Relaxed structures: Sn2WSiO8

Hydrostatic pressure was applied to Sn2WSiO8. The atoms and the lattice relaxed at each pressure.

Sn2WSiO8 (R3m), unstable to distortion according to a learned potential, relaxed in WC (SIESTA):
{"group": "R3m", "cell": {"a": 5.906, "c": 32.481}, "sites": [["O", "3a", 0, 0, 0.1686], ["O", "3a", 0, 0, 0.6925], ["O", "9b", 0.1719, 0.3439, 0.2831], ["O", "9b", 0.1858, 0.3716, 0.7644], ["Si", "3a", 0, 0, 0.1191], ["Sn", "3a", 0, 0, 0.2365], ["Sn", "3a", 0, 0, 0.7543], ["W", "3a", 0, 0, 0.6363]]}

Sn2WSiO8 (R3m), at 0.5 GPa, relaxed in r2SCAN (VASP):
{"group": "R3m", "cell": {"a": 5.811, "c": 32.405}, "sites": [["O", "3a", 0, 0, 0.1681], ["O", "3a", 0, 0, 0.6922], ["O", "9b", 0.1698, 0.3397, 0.2826], ["O", "9b", 0.1837, 0.3674, 0.7664], ["Si", "3a", 0, 0, 0.119], ["Sn", "3a", 0, 0, 0.2351], ["Sn", "3a", 0, 0, 0.7531], ["W", "3a", 0, 0, 0.6357]]}

Sn2WSiO8 (R3m), at 0.5 GPa, relaxed in PBEsol (VASP):
{"group": "R3m", "cell": {"a": 5.828, "c": 32.332}, "sites": [["O", "3a", 0, 0, 0.1686], ["O", "3a", 0, 0, 0.6922], ["O", "9b", 0.1703, 0.3406, 0.2823], ["O", "9b", 0.1837, 0.3675, 0.7661], ["Si", "3a", 0, 0, 0.1192], ["Sn", "3a", 0, 0, 0.2355], ["Sn", "3a", 0, 0, 0.7534], ["W", "3a", 0, 0, 0.6357]]}

Sn2WSiO8 (R3m), at 0.5 GPa, relaxed in WC (SIESTA):
{"group": "R3m", "cell": {"a": 5.886, "c": 32.42}, "sites": [["O", "3a", 0, 0, 0.1686], ["O", "3a", 0, 0, 0.6926], ["O", "9b", 0.1713, 0.3427, 0.2832], ["O", "9b", 0.186, 0.372, 0.7643], ["Si", "3a", 0, 0, 0.1192], ["Sn", "3a", 0, 0, 0.2365], ["Sn", "3a", 0, 0, 0.7544], ["W", "3a", 0, 0, 0.6363]]}

Sn2WSiO8 (R3m), at 1 GPa, relaxed in r2SCAN (VASP):
{"group": "R3m", "cell": {"a": 5.793, "c": 32.362}, "sites": [["O", "3a", 0, 0, 0.3078], ["O", "3a", 0, 0, 0.8318], ["O", "9b", 0.0053, 0.5026, 0.0507], ["O", "9b", 0.0341, 0.5171, 0.567], ["Si", "3a", 0, 0, 0.8809], ["Sn", "3a", 0, 0, 0.247], ["Sn", "3a", 0, 0, 0.765], ["W", "3a", 0, 0, 0.3643]]}

Sn2WSiO8 (R3m), at 1 GPa, relaxed in PBEsol (VASP):
{"group": "R3m", "cell": {"a": 5.809, "c": 32.286}, "sites": [["O", "3a", 0, 0, 0.3078], ["O", "3a", 0, 0, 0.8313], ["O", "9b", 0.0061, 0.5031, 0.051], ["O", "9b", 0.0343, 0.5171, 0.5672], ["Si", "3a", 0, 0, 0.8808], ["Sn", "3a", 0, 0, 0.2467], ["Sn", "3a", 0, 0, 0.7645], ["W", "3a", 0, 0, 0.3643]]}

Sn2WSiO8 (R3m), at 1 GPa, relaxed in WC (SIESTA):
{"group": "R3m", "cell": {"a": 5.866, "c": 32.362}, "sites": [["O", "3a", 0, 0, 0.1687], ["O", "3a", 0, 0, 0.6926], ["O", "9b", 0.1707, 0.3415, 0.2833], ["O", "9b", 0.1862, 0.3724, 0.7641], ["Si", "3a", 0, 0, 0.1192], ["Sn", "3a", 0, 0, 0.2365], ["Sn", "3a", 0, 0, 0.7545], ["W", "3a", 0, 0, 0.6364]]}

Sn2WSiO8 (R3m), at 2 GPa, relaxed in r2SCAN (VASP):
{"group": "R3m", "cell": {"a": 5.759, "c": 32.282}, "sites": [["O", "3a", 0, 0, 0.1683], ["O", "3a", 0, 0, 0.6921], ["O", "9b", 0.1683, 0.3366, 0.2826], ["O", "9b", 0.1838, 0.3676, 0.7663], ["Si", "3a", 0, 0, 0.1192], ["Sn", "3a", 0, 0, 0.235], ["Sn", "3a", 0, 0, 0.7529], ["W", "3a", 0, 0, 0.6356]]}

Sn2WSiO8 (R3m), at 2 GPa, relaxed in PBEsol (VASP):
{"group": "R3m", "cell": {"a": 5.773, "c": 32.206}, "sites": [["O", "3a", 0, 0, 0.3078], ["O", "3a", 0, 0, 0.8312], ["O", "9b", 0.004, 0.502, 0.0509], ["O", "9b", 0.0345, 0.5173, 0.5673], ["Si", "3a", 0, 0, 0.8806], ["Sn", "3a", 0, 0, 0.2468], ["Sn", "3a", 0, 0, 0.7646], ["W", "3a", 0, 0, 0.3644]]}

Sn2WSiO8 (R3m), at 2 GPa, relaxed in WC (SIESTA):
{"group": "R3m", "cell": {"a": 5.829, "c": 32.247}, "sites": [["O", "3a", 0, 0, 0.1687], ["O", "3a", 0, 0, 0.6927], ["O", "9b", 0.1696, 0.3392, 0.2835], ["O", "9b", 0.1866, 0.3731, 0.7637], ["Si", "3a", 0, 0, 0.1193], ["Sn", "3a", 0, 0, 0.2366], ["Sn", "3a", 0, 0, 0.7546], ["W", "3a", 0, 0, 0.6365]]}
